Relaxed structures: Co3Cu2Al2

The amount of Ir in Co3Cu2Al2 was varied, by putting it in place of one Co atom (site 1 of 3) in cells of 28 and 14 atoms. In each cell the atoms and the lattice relaxed.

Ir substituting for Co (site 1 of 3) in Co3Cu2Al2 (R3m), 8.33% Ir, spin-polarized, relaxed in r2SCAN:
{"group": "R3m", "cell": {"a": 5.26, "c": 43.33}, "sites": [["Al", "3a", 0, 0, 0.2879], ["Al", "3a", 0, 0, 0.5667], ["Al", "9b", 0, 0.5, 0.5667], ["Al", "9b", 0.1668, 0.3336, 0.6212], ["Co", "3a", 0, 0, 0.4285], ["Co", "3a", 0, 0, 0.8554], ["Co", "9b", 0.1669, 0.3337, 0.0506], ["Co", "9b", 0.1674, 0.3348, 0.1887], ["Co", "9b", 0.1709, 0.3417, 0.762], ["Cu", "3a", 0, 0, 0.0024], ["Cu", "3a", 0, 0, 0.1427], ["Cu", "9b", 0.003, 0.5015, 0.0017], ["Cu", "9b", 0.1669, 0.3337, 0.4756], ["Ir", "3a", 0, 0, 0.7168]]}

Ir substituting for Co (site 1 of 3) in Co3Cu2Al2 (R3m), 8.33% Ir, spin-polarized, relaxed in PBEsol:
{"group": "R3m", "cell": {"a": 5.217, "c": 43.032}, "sites": [["Al", "3a", 0, 0, 0.434], ["Al", "3a", 0, 0, 0.7122], ["Al", "9b", 0.0004, 0.5002, 0.712], ["Al", "9b", 0.1667, 0.3335, 0.7676], ["Co", "3a", 0, 0, 0.1449], ["Co", "3a", 0, 0, 0.572], ["Co", "9b", 0.0017, 0.5008, 0.2821], ["Co", "9b", 0.0018, 0.5009, 0.1448], ["Co", "9b", 0.0118, 0.5059, 0.5713], ["Cu", "3a", 0, 0, 0.8572], ["Cu", "3a", 0, 0, 0.9968], ["Cu", "9b", 0.1668, 0.3336, 0.1913], ["Cu", "9b", 0.1684, 0.3367, 0.331], ["Ir", "3a", 0, 0, 0.2826]]}

Ir substituting for Co (site 1 of 3) in Co3Cu2Al2 (R3m), 16.7% Ir, spin-polarized, relaxed in r2SCAN:
14
Lattice="1.3253 -2.2955 0 -1.3253 -2.2955 0 0 -1.5303 -28.8608" pbc="T T T"
Al 0 -3.061 -26.966
Al 0 -4.591 -24.61
Co 0 -1.53 -22.671
Cu 0 -3.061 -20.668
Co 0 -4.591 -18.637
Ir 0 -1.53 -16.595
Cu 0 -3.061 -14.398
Al 0 -4.591 -12.373
Al 0 -1.53 -10.031
Co 0 -3.061 -8.113
Cu 0 -4.591 -6.109
Co 0 -1.53 -4.078
Co 0 -3.061 -2.195
Cu 0 -4.591 -0.15

Ir substituting for Co (site 1 of 3) in Co3Cu2Al2 (R3m), 16.7% Ir, spin-polarized, relaxed in PBEsol:
14
Lattice="1.3165 -2.2802 0 -1.3165 -2.2802 0 0 -1.5202 -28.6013" pbc="T T T"
Al 0 -3.04 -26.714
Al 0 -4.56 -24.342
Co 0 -1.52 -22.47
Cu 0 -3.04 -20.492
Co 0 -4.56 -18.498
Ir 0 -1.52 -16.489
Cu 0 -3.04 -14.301
Al 0 -4.56 -12.262
Al 0 -1.52 -9.893
Co 0 -3.04 -8.019
Cu 0 -4.56 -6.042
Co 0 -1.52 -4.03
Co 0 -3.04 -2.193
Cu 0 -4.56 -0.163
